Relaxed structures: NiV2O6

In NiV2O6, every V atom was replaced by P, Nb or Ta. Each began in the structure of NiV2O6, and the atoms and the lattice relaxed within its symmetry.

NiP2O6 (P-1), spin-polarized, relaxed in PBEsol:
{"group": "P-1", "cell": {"a": 4.893, "b": 8.593, "c": 9.111, "alpha": 63.36, "beta": 83.0, "gamma": 77.04}, "sites": [["Ni", "1b", 0, 0, 0.5], ["Ni", "2i", 0.0087, 0.8864, 0.8338], ["O", "2i", 0.0723, 0.5303, 0.6335], ["O", "2i", 0.1629, 0.1028, 0.6374], ["O", "2i", 0.1964, 0.7796, 0.6864], ["O", "2i", 0.2132, 0.285, 0.0203], ["O", "2i", 0.2549, 0.8324, 0.0062], ["O", "2i", 0.3078, 0.0013, 0.3331], ["O", "2i", 0.4135, 0.1847, 0.803], ["O", "2i", 0.4915, 0.5282, 0.2064], ["O", "2i", 0.493, 0.3259, 0.4993], ["P", "2i", 0.2842, 0.6128, 0.6555], ["P", "2i", 0.4403, 0.1484, 0.6475], ["P", "2i", 0.4698, 0.274, 0.9156]]}

NiNb2O6 (P-1), held on the lattice of NiV2O6, spin-polarized, relaxed in PBEsol:
{"group": "P-1", "cell": {"a": 4.743, "b": 7.058, "c": 8.686, "alpha": 102.07, "beta": 90.05, "gamma": 95.1}, "sites": [["Nb", "2i", 0.0853, 0.5734, 0.2637], ["Nb", "2i", 0.459, 0.7227, 0.9745], ["Nb", "2i", 0.4637, 0.727, 0.6015], ["Ni", "1b", 0, 0, 0.5], ["Ni", "2i", 0.001, 0.9944, 0.8304], ["O", "2i", 0.1261, 0.834, 0.3036], ["O", "2i", 0.1271, 0.8368, 0.6364], ["O", "2i", 0.1346, 0.8465, 0.9775], ["O", "2i", 0.2598, 0.5043, 0.0675], ["O", "2i", 0.2633, 0.5051, 0.4352], ["O", "2i", 0.2867, 0.524, 0.7546], ["O", "2i", 0.3398, 0.185, 0.1959], ["O", "2i", 0.3495, 0.1569, 0.5328], ["O", "2i", 0.3503, 0.1506, 0.8555]]}
